Crystal record: Mg2Cd2S3Se (Cmm2)

This crystal was derived from Mg2Cd2S3Se (Amm2; itself made from CdS by substitution) by rearranging the S and Se atoms into a pattern of space group Cmm2.

We optimised the atoms and lattice with plane-wave PBEsol in VASP, keeping the symmetry. For comparison we relaxed it with the hybrid HSE06 (VASP), the machine-learned potential MACE-MPA-0 and r2SCAN (GPAW).

Computing times, on virtual CPUs of a shared Intel Xeon server
Method | k-points | One run
PBEsol (VASP) | 5×5×5 | not given
r2SCAN (GPAW) | 5×5×5 | 3.3 min on 6 CPUs
B1WC (VASP) | 3×3×3 | not given
HSE06 (VASP) | 3×3×3 | not given
MACE-MPA-0 | n/a | under 1 s on 1 CPU
One run is the wall time to compute the 8-atom cell from scratch, at fixed geometry with those k-points, plus any analysis of its bands, orbitals and charges, which differs between methods. Semilocal runs correct the energies, forces and stresses of B1WC (VASP) and HSE06 (VASP) for a coarse k-mesh, and a single run's time leaves them out.

The formation energy's elemental references include the S8 molecule. The HSE06 k-mesh is coarse, which can put its gap about 0.05 eV off.

The crystal is orthorhombic, Cmm2 (No. 35), with a = 8.232 Å, b = 8.250 Å, c = 5.760 Å. Its sites are Mg 4e (0, 0.258, 0.487); S 4c (1/4, 1/4, 0.255), 2b (0, 1/2, 0.734); Se 2a (0, 0, 0.730); Cd 4d (0.254, 0, 0.000). Mg has 3 S at 2.45 and 1 Se at 2.55 Å; Cd has 3 S at 2.53 to 2.54 and 1 Se at 2.61 Å.

Property | PBEsol | HSE06 | MACE-MPA-0 | r2SCAN
Band gap (eV) | 1.78 | 2.87 | n/a | 2.36
Formation energy (eV/atom) | −0.979 | −1.124 | −1.003 | −1.206
Volume per atom (Å³) | 24.45 | 24.88 | 25.67 | 24.79
Mean static permittivity | 8.2 | n/a | n/a | n/a
Bulk modulus (GPa) | 57 | n/a | 50 | 58
Harmonic-mean electron mass (m_e) | 0.183 | 0.213 | n/a | n/a
Harmonic-mean hole mass (m_e) | 0.44 | 0.52 | n/a | n/a
Mean electronic permittivity | 5.27 | n/a | n/a | n/a
Shear modulus (GPa) | 17 | n/a | 15 | 18
Debye temperature from elasticity (K) | 244 | n/a | 234 | 253

In PBEsol the gap is direct; the valence edge is mainly S p and Se p; the conduction edge is mainly S s and Cd s.

At 0 K, PBEsol finds no imaginary vibration at the zone centre.